Relaxed structures: Fe4PtPdNi2

Biaxial strain was applied to Fe4PtPdNi2 in the (100) plane. Positive strain is tensile. Indices refer to the conventional cell of the ordered crystal (Pmm2). On the tetragonal axes of the simpler crystal in which Fe and Ni aren't told apart, (100) is of the type {100}. The atoms and the rest of the lattice relaxed, so that the only stress is the imposed one.

Fe4PtPdNi2 (Pmm2), -1.5% biaxial strain in the (100) plane, spin-polarized, relaxed in PBEsol (VASP):
{"group": "Pmm2", "cell": {"a": 3.6, "b": 3.678, "c": 7.235}, "sites": [["Fe", "1b", 0, 0.5, 0.7543], ["Fe", "1c", 0.5, 0, 0.2484], ["Fe", "1c", 0.5, 0, 0.7503], ["Fe", "1d", 0.5, 0.5, 0.4954], ["Ni", "1b", 0, 0.5, 0.2506], ["Ni", "1d", 0.5, 0.5, 0.0037], ["Pd", "1a", 0, 0, 0.4962], ["Pt", "1a", 0, 0, 0.0012]]}

Fe4PtPdNi2 (Pmm2), -3% biaxial strain in the (100) plane, spin-polarized, relaxed in PBEsol (VASP):
{"group": "Pmm2", "cell": {"a": 3.545, "b": 3.747, "c": 7.125}, "sites": [["Fe", "1b", 0, 0.5, 0.7538], ["Fe", "1c", 0.5, 0, 0.2491], ["Fe", "1c", 0.5, 0, 0.7498], ["Fe", "1d", 0.5, 0.5, 0.4957], ["Ni", "1b", 0, 0.5, 0.2513], ["Ni", "1d", 0.5, 0.5, 0.003], ["Pd", "1a", 0, 0, 0.496], ["Pt", "1a", 0, 0, 0.0012]]}

Fe4PtPdNi2 (Pmm2), -4.5% biaxial strain in the (100) plane, spin-polarized, relaxed in PBEsol (VASP):
{"group": "Pmm2", "cell": {"a": 3.49, "b": 3.813, "c": 7.014}, "sites": [["Fe", "1b", 0, 0.5, 0.7531], ["Fe", "1c", 0.5, 0, 0.2499], ["Fe", "1c", 0.5, 0, 0.7494], ["Fe", "1d", 0.5, 0.5, 0.4962], ["Ni", "1b", 0, 0.5, 0.2519], ["Ni", "1d", 0.5, 0.5, 0.0022], ["Pd", "1a", 0, 0, 0.4959], ["Pt", "1a", 0, 0, 0.0013]]}

Fe4PtPdNi2 (Pmm2), -4.5% biaxial strain in the (100) plane, other dimensions held, spin-polarized, relaxed in PBEsol (VASP):
{"group": "Pmm2", "cell": {"a": 3.49, "b": 3.61, "c": 7.014}, "sites": [["Fe", "1b", 0, 0.5, 0.7524], ["Fe", "1c", 0.5, 0, 0.2505], ["Fe", "1c", 0.5, 0, 0.7494], ["Fe", "1d", 0.5, 0.5, 0.4959], ["Ni", "1b", 0, 0.5, 0.2517], ["Ni", "1d", 0.5, 0.5, 0.0021], ["Pd", "1a", 0, 0, 0.4967], ["Pt", "1a", 0, 0, 0.0012]]}
